Relaxed structures: HfNbF6

In HfNbF6, every Nb atom was replaced by V or Ta. Each began in the structure of HfNbF6, and the atoms and the lattice relaxed within its symmetry.

HfNbF6 (Fm-3m), relaxed in vdW-DF3-opt2 (Quantum ESPRESSO) (doubtful: a missing or small moment may come from starting with too little spin, or none):
{"group": "Fm-3m", "cell": {"a": 8.292}, "sites": [["F", "24e", 0, 0, 0.2445], ["Hf", "4a", 0, 0, 0], ["Nb", "4b", 0, 0, 0.5]]}

HfTaF6 (Fm-3m), unstable to distortion according to a learned potential, relaxed in vdW-DF3-opt2 (Quantum ESPRESSO) (doubtful: a missing or small moment may come from starting with too little spin, or none):
{"group": "Fm-3m", "cell": {"a": 8.254}, "sites": [["F", "24e", 0, 0, 0.248], ["Hf", "4a", 0, 0, 0], ["Ta", "4b", 0, 0, 0.5]]}

HfVF6 (Fm-3m), held on the lattice of HfNbF6, spin-polarized, relaxed in r2SCAN (our DFT code):
{"group": "Fm-3m", "cell": {"a": 8.308}, "sites": [["F", "24e", 0, 0, 0.2435], ["Hf", "4a", 0, 0, 0], ["V", "4b", 0, 0, 0.5]]}

HfVF6 (Fm-3m), held on the lattice of HfNbF6, spin-polarized, relaxed in PBEsol (our DFT code):
{"group": "Fm-3m", "cell": {"a": 8.259}, "sites": [["F", "24e", 0, 0, 0.245], ["Hf", "4a", 0, 0, 0], ["V", "4b", 0, 0, 0.5]]}

HfVF6 (Fm-3m), held on the lattice of HfNbF6, spin-polarized, relaxed in LDA (SIESTA):
{"group": "Fm-3m", "cell": {"a": 8.158}, "sites": [["F", "24e", 0, 0, 0.2457], ["Hf", "4a", 0, 0, 0], ["V", "4b", 0, 0, 0.5]]}
